Crystal record: MgYNiCu (F-43m)

MgYNiCu was built from MgScNiCu (F-43m) by replacing Sc by Y.

r2SCAN: meta-GGA DFT (our DFT code), gave the structure
PBEsol: plane-wave DFT (our DFT code), relaxed for itself

Computing times, on virtual CPUs of a shared AMD EPYC server
Method | k-points | One run
r2SCAN (our DFT code) | 10×10×10 | 30 s on 1 CPU
PBEsol (our DFT code) | 10×10×10 | 17 s on 1 CPU
HLE17 (VASP) | 10×10×10 | not given
SCAN (GPAW) | 10×10×10 | not given
HSE06 (our DFT code) | 8×8×8 | 63 s on 4 CPUs
PBEsol+DMFT (w2dynamics) | 16×16×16 | not given
One run is the wall time to compute the 4-atom cell from scratch, at fixed geometry with those k-points, plus any analysis of its bands, orbitals and charges, which differs between methods. DMFT's k-points and times are for primitive cells, which can have fewer atoms, and one run covers its bands and all the iterations of its loop.

The properties listed below are for a state with no moment on Ni. The plasma energy is the unscreened one, from the bands' slopes on the Fermi surface, which was sampled on a fine grid of its own, and not on the k-mesh. It is not the plasmon's energy, which is shifted by transitions between bands. Among metals that have been measured, Drude fits to optical data mostly come within 10% of such values for simple and noble metals. They are up to about 40% lower for transition metals and their compounds, and lower still for strongly correlated ones. The resistivity is only the part that phonons cause in a perfect, ordered crystal, by the Boltzmann equation with harmonic phonons and no thermal expansion. ABINIT's is scaled to our DFT code's PBEsol plasma energy. In tests, half of 74 compounds measured 1.1 to 2 times r2SCAN's value, or 1.2 to 2.1 times PBEsol's, in part from their defects. A quarter measured more, carbides often several times as much, and a few about a third less than was computed.

Property | r2SCAN | PBEsol
Formation energy (eV/atom) | −0.182 | −0.198
Volume per atom (Å³) | 17.38 | 16.98
Resistivity from phonons at 300 K (mean over directions), in μΩ cm | 21.4 | 20.5
Drude plasma energy (mean over directions), in eV | 5.70 | 5.54

It has no band gap in r2SCAN, and the states at the Fermi level are mainly Y d and Ni d. It has none in HSE06 either. Dynamical mean-field theory (PBEsol+DMFT in w2dynamics; U = 8.5 eV and J = 0.93 eV on Ni d) describes the paramagnet at 600 K. Such results depend on U and J. The paramagnet is a Fermi liquid. It has a mass enhancement of 1.1 and no large unscreened d moment.

At 0 K, r2SCAN finds no imaginary vibration in a supercell of 256 atoms.

data_MgYNiCu
_symmetry_space_group_name_H-M 'F-43m'
_symmetry_Int_Tables_number 216
_cell_length_a 6.528
_cell_length_b 6.528
_cell_length_c 6.528
_cell_angle_alpha 90
_cell_angle_beta 90
_cell_angle_gamma 90
loop_
_atom_site_label
_atom_site_fract_x
_atom_site_fract_y
_atom_site_fract_z
Mg1 0 0 0.5
Y1 0 0 0
Ni1 0.25 0.25 0.25
Cu1 0.25 0.25 0.75